Relaxed structures from a DFT study of N on O's site in MgO (Fm-3m); neutral

They can include metastable forms, forms that only their symmetry keeps from distorting, and reference structures, such as a clean host or a free molecule. Many lattices were held, and may come from another functional.

A supercell with the defect (32 Mg, 1 N and 31 O atoms, net moment 1 μB), relaxed in r2SCAN:
64
Lattice="0 8.3859 0 -8.3859 0 0 0 0 8.3859" pbc="T T T"
O -4.202 2.089 0.008
O -6.297 4.185 0.008
Mg -4.203 4.183 0.011
O -2.105 4.191 0.002
O -4.195 6.281 0.002
O -8.379 0.007 2.089
N -6.29 2.097 2.096
Mg -4.164 2.071 2.124
O -2.097 2.097 2.096
Mg -0.029 2.123 2.069
Mg -6.315 4.222 2.123
O -4.2 4.186 2.104
Mg -2.102 4.2 2.099
O -0.026 4.219 2.097
O -6.29 6.29 2.097
Mg -4.187 6.285 2.099
O -2.097 6.29 2.096
Mg -0.007 6.295 2.094
Mg -6.264 8.357 2.07
O -4.167 8.36 2.096
Mg -2.092 8.379 2.094
Mg -8.376 0.01 4.183
O -6.282 0.009 4.185
Mg -4.186 -0.001 4.194
O -2.088 0.002 4.191
O -8.377 2.104 4.185
Mg -6.263 2.124 4.223
O -4.167 2.097 4.219
Mg -2.091 2.099 4.199
O -6.289 4.219 4.219
Mg -4.192 4.195 4.201
O -2.096 4.196 4.196
Mg -0.001 4.201 4.194
O -8.384 6.298 4.191
Mg -6.287 6.295 4.2
O -4.19 6.29 4.196
Mg -2.093 6.293 4.195
O -8.384 0.002 6.281
O -6.29 2.097 6.289
Mg -4.186 2.095 6.295
O -2.097 2.097 6.289
Mg -0.007 2.099 6.284
Mg -6.292 4.2 6.295
O -4.195 4.191 6.298
Mg -2.1 4.195 6.293
O -0.003 4.196 6.289
O -6.29 6.29 6.289
Mg -4.192 6.287 6.293
O -2.097 6.29 6.289
Mg -0.002 6.293 6.286
Mg -6.288 8.379 6.284
O -4.19 8.383 6.289
Mg -2.094 8.385 6.286
Mg -6.316 2.07 8.356
Mg -2.102 2.094 8.379
O -0.026 2.096 8.36
Mg -0.008 4.194 8.385
Mg -6.292 6.284 8.379
Mg -2.1 6.286 8.384
O -0.004 6.289 8.383
O -6.29 8.36 8.36
Mg -4.192 8.379 8.385
O -2.097 8.383 8.383
Mg -0.002 8.385 8.378

A supercell with the defect (108 Mg, 1 N and 107 O atoms, net moment 1 μB), relaxed in r2SCAN:
216
Lattice="0 12.5789 0 -12.5789 0 0 0 0 12.5789" pbc="T T T"
O -8.395 2.088 0.008
Mg -6.29 2.093 0.002
O -10.491 4.184 0.009
Mg -8.398 4.181 0.012
O -6.295 4.188 0.004
Mg -4.197 4.193 0
Mg -10.486 6.289 0.002
O -8.391 6.284 0.005
Mg -6.294 6.286 0.002
O -4.197 6.289 0
Mg -8.386 8.382 0
O -6.29 8.382 0
Mg -4.195 8.384 -0.001
O -12.572 0.007 2.088
O -4.19 -0.001 2.096
Mg -2.096 0.002 2.093
N -10.482 2.096 2.097
Mg -8.355 2.069 2.125
O -6.283 2.093 2.101
Mg -4.193 2.097 2.096
O -2.102 2.1 2.092
Mg -0.03 2.124 2.068
Mg -10.509 4.224 2.125
O -8.393 4.186 2.105
Mg -6.289 4.192 2.1
O -4.196 4.194 2.097
Mg -2.105 4.204 2.096
O -0.028 4.221 2.097
O -10.487 6.296 2.101
Mg -8.388 6.29 2.1
O -6.292 6.287 2.098
Mg -4.196 6.292 2.097
O -2.105 6.298 2.097
Mg -0.011 6.298 2.097
Mg -10.482 8.386 2.096
O -8.385 8.383 2.097
Mg -6.287 8.383 2.097
O -4.193 8.386 2.096
Mg -2.099 8.388 2.096
O -0.001 8.389 2.096
Mg -12.577 10.482 2.093
O -10.478 10.476 2.092
Mg -8.375 10.473 2.095
O -6.281 10.474 2.096
Mg -4.19 10.48 2.096
O -2.094 10.485 2.095
Mg -10.455 12.548 2.068
O -8.357 12.55 2.096
Mg -6.28 12.568 2.097
Mg -12.567 0.012 4.181
O -10.474 0.009 4.185
Mg -4.189 0 4.193
O -2.091 0.005 4.188
O -12.57 2.105 4.185
Mg -10.454 2.125 4.225
O -8.357 2.097 4.222
Mg -6.28 2.096 4.204
O -4.19 2.098 4.194
Mg -2.096 2.1 4.191
O -10.482 4.222 4.222
Mg -8.383 4.196 4.2
O -6.286 4.195 4.196
Mg -4.193 4.196 4.195
O -2.099 4.196 4.195
Mg -0.002 4.2 4.195
Mg -10.483 6.299 4.204
O -8.384 6.293 4.196
Mg -6.288 6.291 4.196
O -4.193 6.292 4.194
Mg -2.098 6.294 4.195
O -0.003 6.297 4.197
O -10.482 8.389 4.194
Mg -8.383 8.386 4.195
O -6.287 8.386 4.194
Mg -4.191 8.388 4.194
O -2.096 8.39 4.193
Mg 0 8.39 4.193
O -12.574 10.488 4.189
Mg -10.479 10.483 4.191
O -8.383 10.48 4.195
Mg -6.285 10.481 4.194
O -4.189 10.483 4.193
Mg -2.092 10.486 4.191
Mg -8.378 12.577 4.195
O -6.282 12.576 4.196
O -12.574 0.005 6.284
Mg -10.479 0.002 6.289
Mg -6.285 -0.001 6.291
O -4.189 0 6.289
Mg -2.092 0.002 6.285
Mg -12.577 2.1 6.29
O -10.478 2.101 6.296
Mg -8.375 2.098 6.299
O -6.281 2.097 6.298
Mg -4.19 2.097 6.292
O -2.094 2.098 6.287
Mg -10.482 4.204 6.299
O -8.382 4.197 6.297
Mg -6.288 4.195 6.294
O -4.192 4.195 6.292
Mg -2.097 4.196 6.29
O -0.002 4.196 6.292
O -10.482 6.298 6.298
Mg -8.384 6.292 6.294
O -6.288 6.291 6.292
Mg -4.193 6.291 6.291
O -2.097 6.292 6.29
Mg -0.001 6.294 6.291
Mg -10.482 8.389 6.292
O -8.385 8.387 6.291
Mg -6.288 8.386 6.291
O -4.192 8.387 6.29
Mg -2.096 8.389 6.289
O 0 8.39 6.289
Mg -12.577 10.486 6.285
O -10.481 10.485 6.287
Mg -8.383 10.482 6.29
O -6.287 10.482 6.29
Mg -4.19 10.483 6.289
O -2.094 10.485 6.287
O -8.383 12.577 6.292
O -6.288 -0.001 8.386
Mg -4.192 -0.001 8.384
O -2.096 0 8.382
Mg 0 0 8.382
Mg -10.482 2.097 8.386
O -8.385 2.096 8.389
Mg -6.287 2.096 8.389
O -4.193 2.097 8.386
Mg -2.099 2.097 8.383
O -0.001 2.097 8.383
O -10.483 4.194 8.389
Mg -8.386 4.194 8.39
O -6.29 4.193 8.39
Mg -4.194 4.194 8.387
O -2.099 4.194 8.386
Mg -0.002 4.195 8.386
Mg -10.483 6.292 8.389
O -8.386 6.289 8.39
Mg -6.29 6.289 8.389
O -4.194 6.29 8.387
Mg -2.098 6.291 8.386
O -0.002 6.291 8.386
O -10.483 8.386 8.386
Mg -8.385 8.385 8.387
O -6.289 8.385 8.387
Mg -4.193 8.386 8.386
O -2.097 8.387 8.385
Mg -0.001 8.387 8.384
Mg -10.482 10.48 8.383
O -8.385 10.481 8.385
Mg -6.288 10.481 8.386
O -4.192 10.482 8.385
Mg -2.096 10.483 8.383
O 0 10.483 8.382
O -10.482 12.578 8.383
Mg -8.384 12.577 8.386
O -10.487 2.092 10.476
Mg -8.388 2.093 10.482
O -6.292 2.095 10.485
Mg -4.196 2.096 10.48
O -2.105 2.096 10.474
Mg -0.011 2.095 10.473
Mg -10.486 4.191 10.482
O -8.391 4.188 10.488
Mg -6.294 4.191 10.486
O -4.197 4.193 10.483
Mg -2.101 4.194 10.481
O -0.003 4.195 10.48
O -10.484 6.287 10.485
Mg -8.388 6.286 10.486
O -6.292 6.287 10.485
Mg -4.196 6.289 10.483
O -2.099 6.29 10.481
Mg -0.003 6.29 10.482
Mg -10.483 8.383 10.48
O -8.386 8.382 10.483
Mg -6.29 8.383 10.483
O -4.194 8.385 10.482
Mg -2.098 8.386 10.481
O -0.002 8.385 10.48
O -10.483 10.474 10.474
Mg -8.385 10.478 10.481
O -6.289 10.48 10.481
Mg -4.193 10.481 10.481
O -2.098 10.481 10.479
Mg -0.002 10.48 10.478
Mg -10.483 12.568 10.473
O -8.384 12.576 10.479
Mg -6.289 12.576 10.481
O -4.194 12.577 10.48
Mg -2.098 12.577 10.478
O -0.004 12.575 10.474
Mg -10.51 2.068 12.547
O -10.483 12.55 12.55
O -4.196 2.096 12.578
Mg -2.106 2.097 12.568
O -0.028 2.096 12.55
O -2.104 4.196 12.576
Mg -0.007 4.195 12.577
Mg -2.101 6.291 12.578
O -0.003 6.292 12.577
O -10.483 8.383 12.578
O -2.099 8.386 12.577
Mg -0.003 8.386 12.576
Mg -10.482 10.473 12.568
O -8.383 10.475 12.575
Mg -6.288 10.478 12.577
O -4.193 10.48 12.577
Mg -2.098 10.481 12.576
O -0.002 10.479 12.576
Mg -8.384 12.571 12.577
O -6.287 12.576 12.577
Mg -4.193 12.576 12.576
O -2.1 12.577 12.576
Mg -0.003 12.576 12.571

A supercell with the defect (32 Mg, 1 N and 31 O atoms, net moment 1 μB), relaxed in HSE06 with r2SCAN's correction to the forces for the k-mesh:
64
Lattice="0 8.3936 0 -8.3936 0 0 0 0 8.3936" pbc="T T T"
O -4.205 2.091 0.008
O -6.303 4.189 0.008
Mg -4.208 4.186 0.011
O -2.107 4.195 0.002
O -4.199 6.287 0.002
O -8.385 0.009 2.091
N -6.295 2.099 2.098
Mg -4.165 2.071 2.125
O -2.099 2.099 2.098
Mg -0.032 2.126 2.071
Mg -6.323 4.229 2.125
O -4.206 4.188 2.106
Mg -2.105 4.204 2.1
O -0.026 4.223 2.098
O -6.295 6.295 2.098
Mg -4.19 6.289 2.1
O -2.099 6.295 2.098
Mg -0.007 6.302 2.096
Mg -6.268 8.362 2.072
O -4.171 8.368 2.098
Mg -2.092 8.387 2.096
Mg -8.383 0.011 4.186
O -6.288 0.008 4.189
O -2.09 0.002 4.195
O -8.386 2.106 4.189
Mg -6.268 2.126 4.228
O -4.171 2.098 4.222
Mg -2.093 2.101 4.204
O -6.296 4.223 4.222
Mg -4.196 4.198 4.204
O -2.099 4.2 4.2
Mg -0.002 4.204 4.198
O -8.392 6.304 4.195
Mg -6.293 6.301 4.204
O -4.194 6.295 4.2
Mg -2.095 6.299 4.199
Mg -4.19 8.392 4.198
O -8.392 0.002 6.287
O -6.295 2.099 6.295
Mg -4.19 2.097 6.301
O -2.099 2.099 6.295
Mg -0.007 2.101 6.289
Mg -6.297 4.204 6.301
O -4.199 4.195 6.304
Mg -2.102 4.199 6.298
O -0.003 4.2 6.295
O -6.295 6.295 6.295
Mg -4.195 6.292 6.298
O -2.099 6.295 6.295
Mg -0.002 6.299 6.292
Mg -6.293 8.387 6.289
O -4.194 8.391 6.295
Mg -2.095 8.392 6.292
Mg -6.322 2.072 8.363
Mg -2.105 2.097 8.386
O -0.026 2.099 8.368
Mg -0.007 4.198 8.392
Mg -6.297 6.289 8.386
Mg -2.102 6.292 8.392
O -0.003 6.296 8.391
O -6.295 8.368 8.368
Mg -4.196 8.387 8.392
O -2.098 8.391 8.391
Mg -0.001 8.393 8.387

A supercell with the defect (32 Mg, 1 N and 31 O atoms, net moment 1 μB), relaxed in PBEsol with r2SCAN's correction to the forces for the k-mesh:
64
Lattice="0 8.4158 0 -8.4158 0 0 0 0 8.4158" pbc="T T T"
Mg -8.408 0.008 0.012
O -6.305 0.011 0.008
Mg -4.2 0 0.001
O -2.096 0.003 0.001
O -8.405 2.111 0.008
Mg -0.001 4.216 0.001
O -8.413 6.32 0.001
Mg -2.101 6.315 0
N -6.312 2.104 2.104
Mg -4.191 2.085 2.075
O -2.104 2.104 2.104
Mg -0.017 2.123 2.133
Mg -6.331 4.225 2.075
O -4.207 4.21 2.096
Mg -2.107 4.214 2.101
O -0.026 4.234 2.104
O -6.312 6.312 2.104
Mg -4.202 6.309 2.101
O -2.104 6.312 2.104
Mg -0.006 6.315 2.107
Mg -6.293 8.399 2.133
O -4.182 8.39 2.104
Mg -2.101 8.41 2.107
O -0.002 8.414 2.112
Mg -6.341 2.075 4.234
O -4.219 2.098 4.2
Mg -2.108 2.102 4.21
O -0.027 2.103 4.236
O -6.319 4.198 4.2
Mg -4.216 4.2 4.196
O -2.112 4.205 4.207
Mg -0.009 4.209 4.207
Mg -6.315 6.308 4.21
O -4.211 6.304 4.207
Mg -2.107 6.309 4.208
O -0.003 6.311 4.213
O -6.313 8.389 4.236
Mg -4.208 8.408 4.207
O -2.106 8.413 4.213
Mg -0.004 8.412 4.215
O -8.414 0.002 6.322
O -6.312 2.104 6.312
Mg -4.203 2.102 6.308
O -2.104 2.104 6.312
Mg -0.005 2.106 6.316
Mg -6.314 4.213 6.308
O -4.21 4.206 6.302
Mg -2.106 4.21 6.309
O -0.002 4.21 6.312
O -6.312 6.312 6.312
Mg -4.206 6.31 6.309
O -2.104 6.312 6.312
Mg -0.002 6.314 6.315
Mg -6.31 8.411 6.316
O -4.206 8.414 6.312
Mg -2.102 8.414 6.315
Mg -6.283 2.133 8.389
O -4.181 2.106 8.387
Mg -2.1 2.107 8.414
O -6.311 4.235 8.387
Mg -4.205 4.212 8.409
O -2.103 4.211 8.411
Mg -6.31 6.316 8.414
O -4.205 6.314 8.411
